Relaxed structures: SnGeSi14

One point defect at a time was put into SnGeSi14: Si vacancy (site 5 of 5); Sn interstitial. The perfect cell has 32 atoms. Its lattice was held, and the atoms relaxed.

SnGeSi14 (P-42m), relaxed in PBEsol (VASP):
{"group": "P-42m", "cell": {"a": 5.515, "c": 11.025}, "sites": [["Ge", "1c", 0, 0, 0.5], ["Si", "1b", 0.5, 0.5, 0.5], ["Si", "1d", 0.5, 0.5, 0], ["Si", "4m", 0, 0.5, 0.2542], ["Si", "4n", 0.2504, 0.2504, 0.6241], ["Si", "4n", 0.264, 0.264, 0.1333], ["Sn", "1a", 0, 0, 0]]}

A neutral Si vacancy (site 5 of 5) in SnGeSi14 (P-42m), 32-atom cell, relaxed in PBEsol (VASP):
{"group": "I-4m2", "cell": {"a": 7.799, "c": 22.05}, "sites": [["Ge", "4e", 0, 0, 0.2488], ["Si", "2d", 0, 0.5, 0.75], ["Si", "4f", 0, 0.5, 0.5025], ["Si", "8i", 0, 0.2506, 0.8129], ["Si", "8i", 0, 0.2593, 0.569], ["Si", "8i", 0, 0.2638, 0.3045], ["Si", "8i", 0, 0.2664, 0.0664], ["Si", "16j", 0.2433, 0.2533, 0.3705], ["Sn", "2a", 0, 0, 0], ["Sn", "2b", 0, 0, 0.5]]}

A neutral Sn interstitial in SnGeSi14 (P-42m), 32-atom cell, relaxed in PBEsol (VASP):
33
Lattice="-5.5146 5.5146 0 -5.5146 -5.5146 0 5.5146 0 11.0248" pbc="T T T"
Si -8.249 -2.696 0.087
Sn -5.589 -0.163 0.073
Si -5.243 2.555 0.186
Si -4.01 -1.534 1.466
Si -7.081 1.408 1.514
Si -1.442 1.475 1.488
Si -3.95 4.255 1.547
Si -2.707 -0.055 2.721
Si -5.455 2.752 2.704
Si -5.48 -2.781 2.811
Si -8.238 0.055 2.995
Si -4.078 1.341 3.977
Si -1.347 -1.42 4.068
Si -4.146 -4.092 4.222
Si -6.85 -1.422 4.161
Ge -5.431 0.021 5.4
Si -2.774 2.68 5.392
Si -2.713 -2.741 5.493
Ge -0.009 -0.034 5.476
Si 1.366 -1.493 6.747
Si -1.312 -4.157 6.766
Si -4.096 -1.354 6.808
Si -1.422 1.349 6.796
Si 3.077 -0.376 7.877
Si 0.011 2.734 8.038
Si -0.009 -2.781 8.161
Si -2.759 -0.002 8.18
Sn 1.67 1.191 9.287
Si -1.499 -1.496 9.486
Si -4.035 1.479 9.473
Si -1.287 3.938 9.565
Sn 0.026 -5.418 10.991
Si -2.746 2.724 10.974
